Tetragonal Ta3Ti2Ru5 from first principles

Ta3Ti2Ru5 was derived from Ta3Nb2Ru5 (P4/mmm; itself made from TaRu by substitution) by replacing Nb by Ti.

We optimised the atoms and lattice with plane-wave PBEsol in VASP, keeping the symmetry. For comparison we relaxed it with the machine-learned potential SevenNet-l3i5.

Computing times, on virtual CPUs of a shared server
Method | k-points | One run
PBEsol (VASP) | 11×11×2 | 2.7 min on 2 CPUs
SevenNet-l3i5 | n/a | under 1 s on 1 CPU
One run is the wall time to compute the 10-atom cell from scratch, at fixed geometry with those k-points, plus any analysis of its bands, orbitals and charges, which differs between methods.

The density of states is a broadened average over interpolated bands, and can be 20% or more from the value at the Fermi level itself.

The crystal is tetragonal, P4/mmm (No. 123), with a = 3.051 Å, c = 16.076 Å. Its sites are Ti 2h (1/2, 1/2, 0.0940); Ru 1a (0, 0, 0), 2g (0, 0, 0.1899), 2g (0, 0, 0.3886); Ta 2h (1/2, 1/2, 0.2913), 1d (1/2, 1/2, 1/2).

Property | PBEsol | SevenNet-l3i5
Formation energy (eV/atom) | −0.476 | −0.514
Volume per atom (Å³) | 14.97 | 15.56
Density of states at E_F (states/eV per atom) | 0.71 | n/a

It has no band gap in PBEsol, and the states at the Fermi level are mainly Ru d and Ta d.

At 0 K, SevenNet-l3i5 finds it unstable against strain.